Relaxed structures from a DFT study of vanadium (V, which isn't a vacancy) on Zr's site in ZrO2 (Pca21)

They can include metastable forms and reference structures, such as a clean host or a free molecule. Learned potentials proposed many of the starting structures, and made any amorphous part.

A periodic cell (O128VZr63, charge -1, atomic moments summing to 1.9 μB), relaxed in r2SCAN:
192
Lattice="0 10.1442 10.1948 0 10.1442 -10.1948 -10.5722 10.1442 0" pbc="T T T"
O -1.216 10.37 -8.951
O -3.855 15.028 -8.92
O -6.505 15.404 -8.916
O -9.169 20.105 -8.917
O -7.234 18.108 -8.364
O -1.947 13.052 -8.326
Zr -0.169 8.997 -7.69
Zr -2.791 11.322 -7.671
Zr -5.443 14.033 -7.654
Zr -8.099 16.408 -7.644
O -1.422 10.334 -6.378
O -4.072 15.029 -6.368
O -6.718 15.4 -6.367
O -9.36 20.104 -6.371
O -0.707 7.954 -5.825
O -3.346 12.328 -5.817
O -5.994 13.027 -5.823
O -0.702 13.026 -5.817
O -8.637 17.402 -5.813
O -3.354 17.407 -5.825
O -5.997 18.098 -5.825
O -8.648 22.487 -5.839
Zr -2.471 8.956 -5.109
Zr -5.124 11.328 -5.102
Zr -7.774 14.031 -5.091
Zr -2.482 14.029 -5.106
Zr -10.42 16.399 -5.088
Zr -5.124 16.399 -5.104
Zr -7.771 19.105 -5.108
Zr -10.41 21.471 -5.105
O -1.206 5.239 -3.798
O -3.855 9.954 -3.821
O -6.498 10.326 -3.819
O -1.216 10.329 -3.823
O -9.136 15.034 -3.809
O -3.855 15.032 -3.818
O -6.497 15.405 -3.818
O -1.213 15.398 -3.814
O -9.145 20.105 -3.821
O -3.858 20.101 -3.82
O -6.506 20.475 -3.821
O -9.146 25.173 -3.816
O -1.933 7.945 -3.277
O -4.577 12.333 -3.272
O -7.221 13.025 -3.272
O -1.932 13.023 -3.273
O -9.865 17.411 -3.27
O -4.58 17.408 -3.277
O -7.224 18.1 -3.276
O -1.93 18.094 -3.284
O -9.865 22.478 -3.275
O -7.228 23.17 -3.278
Zr -0.165 8.958 -2.554
Zr -2.808 11.327 -2.557
Zr -5.455 14.03 -2.553
Zr -0.163 14.034 -2.552
Zr -5.45 19.105 -2.555
Zr -8.093 21.475 -2.553
Zr -0.162 3.835 -2.492
Zr -2.798 6.24 -2.547
Zr -5.452 8.958 -2.55
Zr -8.127 11.338 -2.52
Zr -8.092 16.397 -2.55
Zr -2.802 16.412 -2.547
O -1.43 5.242 -1.25
O -4.072 9.958 -1.271
O -6.718 10.331 -1.272
O -1.432 10.329 -1.274
O -9.366 15.048 -1.262
O -4.076 15.028 -1.269
O -6.721 15.396 -1.267
O -1.432 15.397 -1.268
O -9.364 20.105 -1.272
O -4.091 20.104 -1.271
O -6.725 20.473 -1.271
O -9.36 25.173 -1.266
O -8.672 12.362 -0.752
O -0.715 2.825 -0.702
O -3.353 7.262 -0.727
O -6.002 7.954 -0.722
O -0.714 7.953 -0.729
O -3.356 12.334 -0.727
O -6.004 13.02 -0.726
O -0.713 13.024 -0.726
O -8.645 17.416 -0.725
O -3.356 17.413 -0.727
O -6.004 18.096 -0.728
O -0.713 18.082 -0.723
O -8.645 22.481 -0.726
O -3.37 22.469 -0.722
O -6.006 23.169 -0.73
O -8.642 27.555 -0.726
Zr -2.446 3.841 0.007
Zr -5.125 6.251 -0.005
Zr -7.795 8.982 -0.008
Zr -2.486 8.958 -0.006
Zr -5.133 11.327 -0.009
Zr -7.792 14.015 -0.004
Zr -2.488 14.034 -0.004
Zr -10.415 16.402 0.004
Zr -5.124 16.402 -0.005
Zr -7.772 19.104 -0.002
Zr -2.465 19.133 -0.012
Zr -10.415 21.472 -0.005
Zr -5.132 21.472 -0.004
Zr -7.769 24.18 -0.005
Zr -10.412 26.548 0.002
V -10.342 11.334 0.066
O -1.203 5.257 1.29
O -3.865 9.958 1.276
O -6.516 10.336 1.273
O -1.222 10.33 1.273
O -9.139 15.041 1.284
O -3.856 15.033 1.28
O -6.498 15.408 1.283
O -1.217 15.403 1.283
O -9.151 20.105 1.276
O -3.867 20.097 1.273
O -6.508 20.475 1.279
O -9.145 25.172 1.284
O -4.58 7.265 1.823
O -1.936 7.949 1.816
O -9.851 12.345 1.774
O -4.579 12.336 1.818
O -7.218 13.028 1.823
O -1.935 13.024 1.818
O -9.859 17.414 1.825
O -4.579 17.405 1.829
O -7.22 18.101 1.824
O -1.933 18.112 1.826
O -9.866 22.48 1.818
O -4.578 22.477 1.823
O -7.219 23.168 1.817
O -9.868 27.555 1.823
Zr -0.148 3.872 2.54
Zr -2.804 6.245 2.542
Zr -5.458 8.962 2.542
Zr -0.166 8.96 2.542
Zr -8.111 11.329 2.525
Zr -2.81 11.329 2.545
Zr -5.45 14.036 2.543
Zr -0.163 14.034 2.549
Zr -8.088 16.403 2.549
Zr -2.801 16.41 2.545
Zr -5.444 19.108 2.543
Zr -8.089 21.474 2.541
O -1.429 5.261 3.835
O -4.076 9.959 3.824
O -6.721 10.334 3.822
O -1.432 10.326 3.818
O -9.358 15.036 3.831
O -4.071 15.032 3.828
O -6.715 15.404 3.83
O -1.433 15.402 3.834
O -9.354 20.099 3.825
O -4.064 20.101 3.824
O -6.712 20.475 3.825
O -9.366 25.176 3.833
O -0.71 7.953 4.362
O -3.356 12.337 4.367
O -5.998 13.029 4.373
O -0.717 13.016 4.357
O -8.636 17.41 4.379
O -3.353 17.406 4.372
O -5.994 18.1 4.373
O -8.637 22.483 4.353
Zr -2.479 8.958 5.098
Zr -5.127 11.329 5.093
Zr -7.771 14.033 5.09
Zr -2.475 14.029 5.103
Zr -10.413 16.408 5.104
Zr -5.125 16.401 5.097
Zr -7.766 19.112 5.102
Zr -10.409 21.47 5.084
O -1.208 10.331 6.361
O -3.857 15.03 6.373
O -6.503 15.401 6.377
O -9.146 20.102 6.386
O -4.586 12.335 6.917
O -1.939 13.015 6.921
O -9.868 17.413 6.93
O -4.575 17.403 6.924
O -7.218 18.096 6.92
O -9.86 22.491 6.874
Zr -5.444 14.031 7.643
Zr -8.101 16.407 7.643
Zr -0.156 8.995 7.676
Zr -2.792 11.315 7.654
O -1.459 10.288 8.889
O -4.07 15.026 8.923
O -6.719 15.403 8.923
O -9.367 20.132 8.956

A periodic cell (O128VZr63, charge -2, atomic moments summing to 2.7 μB), relaxed in r2SCAN:
192
Lattice="0 10.1442 10.1948 0 10.1442 -10.1948 -10.5722 10.1442 0" pbc="T T T"
O -1.253 10.348 -8.947
O -3.871 15.03 -8.922
O -6.504 15.404 -8.923
O -9.142 20.078 -8.891
O -7.222 18.097 -8.36
O -1.958 13.062 -8.325
Zr -0.17 9.01 -7.704
Zr -2.783 11.313 -7.689
Zr -5.444 14.03 -7.66
Zr -8.1 16.411 -7.647
O -1.413 10.342 -6.378
O -4.073 15.027 -6.373
O -6.716 15.397 -6.372
O -9.353 20.087 -6.358
O -0.707 7.955 -5.823
O -3.339 12.325 -5.814
O -5.986 13.023 -5.826
O -0.697 13.055 -5.76
O -8.631 17.393 -5.807
O -3.36 17.409 -5.838
O -5.997 18.097 -5.825
O -8.604 22.456 -5.751
Zr -2.465 8.959 -5.117
Zr -5.114 11.323 -5.112
Zr -7.773 14.028 -5.094
Zr -2.482 14.026 -5.1
Zr -10.419 16.398 -5.091
Zr -5.123 16.401 -5.107
Zr -7.776 19.106 -5.11
Zr -10.399 21.478 -5.114
O -1.213 5.243 -3.809
O -3.852 9.952 -3.828
O -6.495 10.322 -3.83
O -1.214 10.334 -3.829
O -9.125 15.041 -3.821
O -3.857 15.034 -3.822
O -6.494 15.405 -3.824
O -1.21 15.396 -3.813
O -9.149 20.099 -3.817
O -3.863 20.091 -3.826
O -6.508 20.478 -3.824
O -9.144 25.178 -3.806
O -1.934 7.953 -3.278
O -4.574 12.331 -3.279
O -7.207 13.022 -3.283
O -1.946 13.032 -3.254
O -9.869 17.412 -3.272
O -4.584 17.407 -3.278
O -7.23 18.1 -3.277
O -1.924 18.068 -3.324
O -9.878 22.469 -3.252
O -7.232 23.181 -3.258
Zr -2.8 6.244 -2.556
Zr -5.448 8.96 -2.558
Zr -0.162 8.963 -2.558
Zr -2.804 11.324 -2.561
Zr -5.451 14.028 -2.556
Zr -0.166 14.032 -2.55
Zr -8.096 16.395 -2.558
Zr -2.797 16.411 -2.555
Zr -5.459 19.104 -2.557
Zr -8.098 21.475 -2.558
Zr -0.173 3.826 -2.491
Zr -8.129 11.323 -2.526
O -1.542 20.346 -1.372
O -1.431 5.282 -1.264
O -4.064 9.956 -1.279
O -6.684 10.349 -1.278
O -1.428 10.331 -1.28
O -4.069 15.026 -1.273
O -9.357 15.051 -1.272
O -6.713 15.405 -1.279
O -1.431 15.397 -1.27
O -9.367 20.105 -1.274
O -4.132 20.111 -1.273
O -6.74 20.473 -1.274
O -9.36 25.167 -1.265
O -8.611 12.37 -0.768
O -0.728 2.888 -0.728
O -3.355 7.269 -0.735
O -6 7.955 -0.736
O -0.709 7.962 -0.724
O -3.345 12.327 -0.726
O -5.97 13.041 -0.72
O -0.708 13.028 -0.72
O -8.647 17.413 -0.73
O -3.363 17.408 -0.74
O -6.007 18.093 -0.726
O -0.709 18.071 -0.723
O -8.638 22.477 -0.721
O -3.371 22.464 -0.724
O -6.003 23.174 -0.732
O -8.62 27.522 -0.697
Zr -2.436 3.846 -0.008
Zr -5.123 6.255 -0.015
Zr -7.793 8.994 -0.021
Zr -2.485 8.96 -0.012
Zr -5.128 11.33 -0.013
Zr -7.778 14.024 -0.015
Zr -2.484 14.03 -0.01
Zr -10.418 16.394 -0.008
Zr -5.123 16.398 -0.013
Zr -7.778 19.1 -0.011
Zr -2.476 19.13 -0.013
Zr -10.414 21.474 -0.012
Zr -5.14 21.475 -0.009
Zr -7.77 24.183 -0.009
Zr -10.408 26.552 0.007
V -10.241 11.417 0.186
O -1.221 5.273 1.279
O -3.863 9.959 1.27
O -6.504 10.332 1.267
O -1.22 10.331 1.264
O -9.15 15.024 1.282
O -3.857 15.031 1.273
O -6.5 15.416 1.281
O -1.219 15.398 1.28
O -9.153 20.101 1.267
O -3.887 20.09 1.267
O -6.515 20.471 1.273
O -9.143 25.164 1.287
O -4.577 7.265 1.813
O -1.939 7.953 1.813
O -4.58 12.337 1.823
O -7.219 13.03 1.818
O -1.938 13.023 1.817
O -9.861 17.408 1.819
O -4.578 17.403 1.823
O -7.225 18.1 1.824
O -1.93 18.093 1.827
O -9.867 22.475 1.817
O -4.58 22.471 1.822
O -7.215 23.164 1.808
O -9.871 27.545 1.834
O -9.871 12.335 2.018
Zr -2.807 6.243 2.53
Zr -5.459 8.96 2.533
Zr -0.167 8.958 2.53
Zr -8.107 11.329 2.542
Zr -2.81 11.328 2.538
Zr -5.454 14.036 2.537
Zr -0.162 14.031 2.543
Zr -8.095 16.397 2.544
Zr -2.8 16.405 2.544
Zr -5.446 19.104 2.538
Zr -8.091 21.473 2.532
Zr -0.17 3.895 2.567
O -1.437 5.273 3.84
O -4.073 9.958 3.818
O -6.708 10.328 3.824
O -1.428 10.324 3.804
O -9.352 15.038 3.845
O -4.073 15.029 3.822
O -6.714 15.406 3.826
O -1.43 15.401 3.829
O -9.352 20.1 3.805
O -4.056 20.095 3.813
O -6.707 20.478 3.816
O -9.37 25.173 3.831
O -0.703 7.953 4.349
O -0.717 13.016 4.349
O -8.634 22.484 4.341
O -3.354 12.331 4.365
O -5.992 13.032 4.37
O -8.634 17.411 4.376
O -3.349 17.404 4.373
O -5.99 18.098 4.368
Zr -2.474 8.955 5.089
Zr -5.126 11.327 5.087
Zr -7.766 14.036 5.105
Zr -2.474 14.026 5.097
Zr -10.414 16.417 5.113
Zr -5.123 16.401 5.089
Zr -7.764 19.114 5.091
Zr -10.408 21.465 5.075
O -1.211 10.335 6.34
O -9.15 20.112 6.343
O -3.858 15.029 6.366
O -6.498 15.405 6.373
O -4.599 12.335 6.909
O -1.949 13.014 6.906
O -9.863 17.412 6.935
O -4.577 17.404 6.916
O -7.22 18.098 6.914
O -9.854 22.491 6.866
Zr -2.803 11.309 7.647
Zr -5.442 14.033 7.638
Zr -0.156 9.01 7.681
Zr -8.097 16.415 7.655
O -4.068 15.029 8.913
O -6.71 15.401 8.921
O -9.292 20.039 8.889

A periodic cell (O128VZr63, atomic moments summing to 0.9 μB), relaxed in r2SCAN:
192
Lattice="0 10.1442 10.1948 0 10.1442 -10.1948 -10.5722 10.1442 0" pbc="T T T"
O -1.159 10.394 -9.025
O -3.858 15.026 -8.914
O -6.503 15.4 -8.907
O -9.132 20.162 -8.917
O -7.227 18.108 -8.366
O -1.951 13.062 -8.316
Zr -0.162 9.024 -7.72
Zr -2.783 11.324 -7.677
Zr -5.455 14.025 -7.637
Zr -8.095 16.405 -7.64
O -1.413 10.338 -6.406
O -4.075 15.027 -6.366
O -6.721 15.395 -6.358
O -9.349 20.1 -6.376
O -0.706 7.965 -5.841
O -3.35 12.323 -5.823
O -5.998 13.023 -5.807
O -0.703 13.024 -5.81
O -8.637 17.397 -5.81
O -3.361 17.407 -5.83
O -6.001 18.093 -5.823
O -8.647 22.488 -5.83
Zr -2.471 8.96 -5.12
Zr -5.117 11.316 -5.1
Zr -7.775 14.023 -5.09
Zr -2.487 14.018 -5.1
Zr -10.424 16.426 -5.107
Zr -5.128 16.397 -5.096
Zr -7.773 19.101 -5.103
Zr -10.408 21.464 -5.106
O -1.208 5.254 -3.804
O -3.862 9.944 -3.822
O -6.506 10.333 -3.807
O -1.223 10.32 -3.837
O -9.162 15.014 -3.804
O -3.862 15.024 -3.816
O -6.51 15.393 -3.814
O -1.216 15.381 -3.812
O -9.154 20.093 -3.82
O -3.867 20.084 -3.82
O -6.512 20.468 -3.815
O -9.148 25.169 -3.807
O -1.937 7.932 -3.291
O -4.583 12.328 -3.27
O -1.94 13.012 -3.271
O -9.867 17.394 -3.268
O -4.587 17.398 -3.272
O -7.233 18.084 -3.274
O -1.923 18.063 -3.323
O -9.873 22.467 -3.271
O -7.234 23.166 -3.271
O -7.241 13.025 -3.241
Zr -0.143 3.882 -2.584
Zr -0.175 8.947 -2.56
Zr -2.812 11.319 -2.556
Zr -8.092 16.396 -2.552
Zr -2.802 16.401 -2.553
Zr -2.798 6.24 -2.528
Zr -5.455 8.949 -2.548
Zr -8.116 11.321 -2.518
Zr -5.454 14.023 -2.547
Zr -0.168 14.023 -2.546
Zr -5.461 19.099 -2.547
Zr -8.101 21.466 -2.548
O -1.582 20.32 -1.39
O -4.082 9.951 -1.267
O -6.738 10.313 -1.261
O -1.436 10.307 -1.279
O -4.079 15.017 -1.262
O -6.715 15.4 -1.264
O -1.439 15.387 -1.263
O -9.378 20.084 -1.265
O -4.151 20.122 -1.265
O -6.754 20.463 -1.261
O -9.364 25.177 -1.26
O -1.424 5.115 -1.247
O -9.366 14.973 -1.247
O -0.733 7.898 -0.754
O -3.346 7.239 -0.716
O -6 7.954 -0.716
O -3.354 12.326 -0.723
O -6.006 13.012 -0.72
O -0.717 13.015 -0.72
O -8.646 17.378 -0.724
O -3.368 17.412 -0.745
O -6.015 18.087 -0.722
O -0.725 18.062 -0.724
O -8.648 22.478 -0.723
O -3.341 22.471 -0.717
O -6.005 23.169 -0.728
O -8.653 27.585 -0.747
O -0.641 2.614 -0.606
O -8.622 12.297 -0.623
Zr -5.141 6.258 -0.003
Zr -2.486 8.949 -0.005
Zr -7.796 8.975 0.014
Zr -5.124 11.324 0.005
Zr -7.748 14.045 0.025
Zr -2.489 14.027 0.003
Zr -10.41 16.382 0.01
Zr -5.117 16.402 -0.006
Zr -7.781 19.089 0.002
Zr -2.487 19.125 -0.016
Zr -10.414 21.467 -0.002
Zr -5.151 21.47 0.001
Zr -7.775 24.177 0.001
Zr -10.416 26.548 0.002
Zr -2.52 3.851 0.054
V -10.234 11.477 0.093
O -1.209 5.25 1.29
O -3.856 9.952 1.278
O -6.492 10.335 1.289
O -1.219 10.321 1.267
O -9.138 15.031 1.298
O -3.85 15.041 1.289
O -6.495 15.405 1.286
O -1.214 15.411 1.291
O -9.147 20.101 1.287
O -3.857 20.111 1.276
O -6.505 20.467 1.284
O -9.145 25.177 1.291
O -4.58 7.257 1.825
O -1.932 7.947 1.816
O -9.857 12.34 1.807
O -4.572 12.341 1.823
O -7.21 13.041 1.847
O -1.931 13.026 1.832
O -9.86 17.409 1.812
O -4.566 17.415 1.82
O -7.219 18.096 1.833
O -1.925 18.132 1.836
O -9.866 22.477 1.829
O -4.569 22.49 1.815
O -7.218 23.16 1.824
O -9.847 27.583 1.806
Zr -5.442 8.955 2.548
Zr -0.162 8.96 2.543
Zr -2.804 11.324 2.545
Zr -0.159 3.892 2.57
Zr -2.804 6.259 2.555
Zr -8.07 11.335 2.556
Zr -5.435 14.039 2.56
Zr -0.16 14.032 2.557
Zr -8.09 16.409 2.565
Zr -2.794 16.42 2.553
Zr -5.441 19.105 2.551
Zr -8.091 21.469 2.551
O -1.432 5.256 3.837
O -4.069 9.961 3.825
O -6.709 10.33 3.834
O -1.42 10.331 3.812
O -9.362 15.04 3.845
O -4.066 15.033 3.841
O -6.71 15.406 3.836
O -1.432 15.401 3.84
O -9.352 20.095 3.842
O -4.056 20.098 3.819
O -6.706 20.475 3.832
O -9.365 25.181 3.838
O -0.712 7.946 4.347
O -3.349 12.332 4.38
O -5.997 13.023 4.378
O -0.707 13.026 4.391
O -8.639 17.412 4.384
O -3.354 17.409 4.374
O -5.991 18.1 4.382
O -8.637 22.477 4.372
Zr -2.473 8.957 5.091
Zr -5.128 11.323 5.101
Zr -7.768 14.037 5.102
Zr -2.483 14.027 5.106
Zr -10.421 16.415 5.122
Zr -5.12 16.403 5.107
Zr -7.765 19.111 5.107
Zr -10.411 21.464 5.096
O -1.213 10.33 6.346
O -3.849 15.028 6.392
O -6.501 15.398 6.381
O -9.143 20.092 6.416
O -4.592 12.338 6.914
O -9.871 17.409 6.931
O -4.571 17.39 6.943
O -7.212 18.088 6.915
O -9.856 22.481 6.92
O -1.918 13.02 6.955
Zr -2.815 11.305 7.639
Zr -5.454 14.029 7.647
Zr -8.106 16.406 7.644
Zr -0.187 8.991 7.692
O -4.087 15.022 8.938
O -6.729 15.405 8.933
O -9.457 20.207 8.999

A periodic cell (O64VZr31, charge +1), relaxed in HSE06:
96
Lattice="10.5722 0 0 5.2861 -10.1442 0 5.2861 0 -10.1948" pbc="T T T"
Zr 16.015 -8.939 -10.163
Zr 13.385 -6.25 -10.159
Zr 10.739 -3.909 -10.188
Zr 16 -3.874 -10.19
Zr 18.576 -6.267 -10.109
Zr 8.093 -1.224 -10.129
V 10.884 -8.846 -10.04
O 20.174 -9.892 -9.139
O 14.736 -9.997 -8.905
O 12.026 -5.239 -8.88
O 17.303 -5.222 -8.895
O 9.385 -4.899 -8.899
O 14.663 -4.885 -8.893
O 6.833 -0.154 -8.865
O 12.106 -0.115 -8.89
O 11.303 -7.951 -8.514
O 16.604 -7.88 -8.405
O 13.956 -7.278 -8.379
O 8.667 -7.244 -8.36
O 6.053 -2.83 -8.418
O 11.345 -2.831 -8.443
O 8.704 -2.222 -8.385
O 13.983 -2.148 -8.393
Zr 5.176 -1.142 -7.704
Zr 13.123 -8.968 -7.619
Zr 18.343 -8.893 -7.613
Zr 10.415 -6.213 -7.603
Zr 15.689 -6.241 -7.603
Zr 7.777 -3.866 -7.614
Zr 13.072 -3.839 -7.624
Zr 10.466 -1.192 -7.618
O 9.153 -9.955 -6.453
O 14.44 -9.974 -6.369
O 6.479 -5.221 -6.351
O 9.134 -4.91 -6.362
O 6.505 -0.156 -6.365
O 11.764 -5.203 -6.34
O 14.4 -4.894 -6.346
O 11.789 -0.152 -6.325
O 12.469 -7.901 -5.896
O 9.843 -7.288 -5.859
O 12.487 -2.824 -5.862
O 4.571 -2.178 -5.875
O 9.858 -2.212 -5.867
O 7.199 -7.92 -5.842
O 15.128 -7.282 -5.827
O 7.211 -2.857 -5.847
Zr 10.732 -8.965 -5.098
Zr 16.019 -8.953 -5.063
Zr 8.094 -6.259 -5.079
Zr 13.364 -6.258 -5.077
Zr 5.434 -3.835 -5.097
Zr 8.101 -1.186 -5.09
Zr 13.393 -1.162 -5.099
Zr 10.739 -3.85 -5.045
O 14.658 -9.975 -3.851
O 9.36 -9.972 -3.839
O 6.716 -5.246 -3.808
O 12.03 -5.239 -3.793
O 9.373 -4.928 -3.816
O 14.665 -4.891 -3.812
O 6.717 -0.186 -3.821
O 12.015 -0.183 -3.731
O 8.681 -2.257 -3.354
O 6.01 -7.915 -3.29
O 11.281 -7.92 -3.332
O 8.624 -7.291 -3.272
O 13.96 -7.291 -3.276
O 6.012 -2.864 -3.299
O 11.301 -2.872 -3.268
O 3.367 -2.242 -3.344
Zr 13.02 -8.971 -2.558
Zr 5.142 -6.229 -2.619
Zr 7.774 -3.881 -2.553
Zr 7.719 -8.936 -2.478
Zr 10.401 -6.268 -2.537
Zr 13.048 -3.885 -2.523
Zr 5.084 -1.202 -2.548
Zr 10.363 -1.16 -2.498
O 8.871 -0.066 -1.444
O 9.011 -10.056 -1.267
O 9.108 -4.915 -1.26
O 6.458 -5.31 -1.246
O 11.742 -5.234 -1.243
O 3.831 -5.102 -1.245
O 6.344 -0.148 -1.245
O 6.242 -10.116 -1.123
O 9.837 -7.304 -0.761
O 7.189 -2.886 -0.776
O 1.9 -2.832 -0.772
O 4.523 -2.304 -0.791
O 9.829 -2.248 -0.754
O 12.525 -7.926 -0.75
O 7.233 -7.977 -0.617
O 4.684 -7.699 -0.619
Zr 8.054 -1.216 -0.017

A periodic cell (O64VZr31, net moment 1 μB), relaxed in HSE06:
96
Lattice="10.5722 0 0 5.2861 -10.1442 0 5.2861 0 -10.1948" pbc="T T T"
Zr 16.006 -8.952 -10.18
Zr 13.39 -6.238 -10.155
Zr 10.742 -3.889 -10.184
Zr 16.016 -3.876 -10.187
Zr 8.053 -1.184 -10.169
V 10.928 -8.784 -10.097
Zr 18.628 -6.287 -10.126
O 20.012 -9.908 -9.035
O 14.674 -9.973 -8.921
O 12.036 -5.224 -8.889
O 17.316 -5.232 -8.902
O 9.391 -4.897 -8.903
O 14.675 -4.892 -8.898
O 12.031 -0.155 -8.915
O 6.75 -0.105 -8.919
O 11.303 -7.921 -8.403
O 16.599 -7.915 -8.401
O 13.957 -7.267 -8.366
O 6.033 -2.825 -8.416
O 11.311 -2.848 -8.411
O 8.658 -2.194 -8.392
O 13.954 -2.175 -8.383
O 8.642 -7.234 -8.335
Zr 18.373 -8.952 -7.668
Zr 5.131 -1.117 -7.719
Zr 13.073 -8.947 -7.631
Zr 15.705 -6.257 -7.616
Zr 10.42 -6.239 -7.611
Zr 7.775 -3.864 -7.626
Zr 13.066 -3.852 -7.621
Zr 10.428 -1.183 -7.646
O 9.151 -9.958 -6.405
O 14.438 -9.965 -6.383
O 6.481 -5.228 -6.356
O 9.124 -4.901 -6.355
O 6.501 -0.164 -6.381
O 11.796 -0.174 -6.364
O 11.771 -5.226 -6.342
O 14.408 -4.897 -6.349
O 4.569 -2.189 -5.865
O 9.858 -2.211 -5.868
O 7.219 -7.939 -5.846
O 12.499 -7.927 -5.84
O 9.861 -7.275 -5.822
O 15.147 -7.277 -5.822
O 7.211 -2.864 -5.839
O 12.493 -2.852 -5.839
Zr 10.739 -8.966 -5.094
Zr 16.037 -8.966 -5.096
Zr 8.094 -6.273 -5.083
Zr 13.38 -6.259 -5.073
Zr 10.733 -3.864 -5.06
Zr 5.44 -3.849 -5.099
Zr 8.106 -1.184 -5.103
Zr 13.395 -1.181 -5.104
O 14.665 -9.975 -3.857
O 9.365 -9.978 -3.827
O 6.721 -5.253 -3.804
O 12.028 -5.247 -3.798
O 9.376 -4.923 -3.81
O 14.672 -4.903 -3.807
O 6.723 -0.19 -3.827
O 12.017 -0.184 -3.788
O 6.009 -7.931 -3.293
O 11.276 -7.936 -3.302
O 8.623 -7.289 -3.261
O 13.955 -7.284 -3.254
O 6.004 -2.871 -3.292
O 11.295 -2.878 -3.272
O 8.666 -2.251 -3.349
O 3.362 -2.236 -3.321
Zr 13.032 -8.978 -2.557
Zr 5.146 -6.251 -2.585
Zr 7.725 -8.968 -2.513
Zr 10.4 -6.271 -2.537
Zr 7.771 -3.878 -2.546
Zr 13.048 -3.894 -2.526
Zr 5.095 -1.204 -2.543
Zr 10.387 -1.159 -2.506
O 8.934 -0.021 -1.423
O 9.056 -10.018 -1.27
O 9.114 -4.908 -1.258
O 6.383 -0.152 -1.264
O 6.47 -5.298 -1.242
O 11.754 -5.246 -1.25
O 3.84 -5.05 -1.248
O 1.067 -0.058 -1.2
O 1.916 -2.852 -0.764
O 7.194 -2.875 -0.766
O 4.529 -2.263 -0.769
O 12.516 -7.94 -0.738
O 9.841 -7.289 -0.743
O 9.84 -2.243 -0.75
O 7.226 -7.971 -0.636
O 4.665 -7.569 -0.61
Zr 8.084 -1.181 -0.006

A periodic cell (O64VZr31, charge -1, net moment 2 μB), relaxed in HSE06:
96
Lattice="10.5722 0 0 5.2861 -10.1442 0 5.2861 0 -10.1948" pbc="T T T"
Zr 16.013 -8.959 -10.192
Zr 13.355 -6.277 -10.185
Zr 18.706 -6.307 -10.178
Zr 10.737 -3.87 -10.182
Zr 16.028 -3.897 -10.183
V 10.816 -8.936 -10.114
O 19.945 -9.936 -8.952
O 14.637 -9.97 -8.924
O 12.027 -5.229 -8.907
O 17.309 -5.249 -8.911
O 9.389 -4.901 -8.902
O 14.663 -4.896 -8.902
O 6.703 -0.167 -8.909
O 12 -0.177 -8.921
O 11.309 -7.921 -8.431
O 16.579 -7.944 -8.388
O 13.942 -7.278 -8.386
O 6.007 -2.863 -8.385
O 11.293 -2.862 -8.374
O 8.642 -2.203 -8.386
O 13.938 -2.187 -8.377
O 8.639 -7.252 -8.342
Zr 13.029 -8.953 -7.657
Zr 18.358 -8.967 -7.666
Zr 5.12 -1.151 -7.68
Zr 10.424 -6.273 -7.642
Zr 15.702 -6.261 -7.642
Zr 7.765 -3.887 -7.637
Zr 13.059 -3.873 -7.634
Zr 10.4 -1.183 -7.648
O 9.138 -9.972 -6.377
O 14.416 -9.973 -6.38
O 6.482 -5.243 -6.359
O 11.775 -5.237 -6.362
O 9.127 -4.902 -6.355
O 14.416 -4.901 -6.355
O 6.487 -0.168 -6.366
O 11.784 -0.179 -6.373
O 12.492 -7.927 -5.854
O 7.222 -7.943 -5.847
O 9.867 -7.279 -5.829
O 15.141 -7.283 -5.846
O 7.217 -2.871 -5.827
O 12.504 -2.868 -5.826
O 4.574 -2.205 -5.836
O 9.861 -2.205 -5.845
Zr 10.741 -8.959 -5.082
Zr 16.033 -8.96 -5.108
Zr 8.093 -6.267 -5.085
Zr 13.392 -6.263 -5.083
Zr 5.45 -3.884 -5.075
Zr 10.739 -3.88 -5.08
Zr 8.103 -1.19 -5.091
Zr 13.394 -1.189 -5.091
O 9.378 -9.984 -3.823
O 14.672 -9.975 -3.836
O 6.75 -5.235 -3.808
O 12.023 -5.246 -3.816
O 9.385 -4.908 -3.81
O 14.673 -4.92 -3.795
O 6.74 -0.171 -3.818
O 12.018 -0.175 -3.808
O 6.008 -7.927 -3.329
O 11.29 -7.939 -3.289
O 8.646 -7.286 -3.285
O 13.93 -7.291 -3.288
O 6.007 -2.86 -3.282
O 11.293 -2.868 -3.276
O 3.366 -2.219 -3.29
O 8.658 -2.213 -3.299
Zr 13.068 -8.972 -2.529
Zr 7.723 -8.948 -2.507
Zr 5.122 -6.31 -2.481
Zr 10.405 -6.269 -2.537
Zr 7.771 -3.876 -2.533
Zr 13.05 -3.894 -2.534
Zr 5.116 -1.188 -2.539
Zr 10.418 -1.159 -2.509
O 9.119 -9.975 -1.272
O 14.376 -10.03 -1.317
O 11.769 -5.251 -1.27
O 6.477 -5.227 -1.258
O 9.119 -4.914 -1.261
O 6.464 -0.169 -1.27
O 3.84 -4.918 -1.25
O 1.185 -0.141 -1.235
O 7.18 -7.906 -0.765
O 12.478 -7.948 -0.733
O 4.557 -7.33 -0.719
O 9.842 -7.286 -0.738
O 1.922 -2.867 -0.742
O 7.206 -2.855 -0.735
O 4.552 -2.205 -0.738
O 9.853 -2.23 -0.735
Zr 2.769 -1.167 0
Zr 8.115 -1.161 -0.003
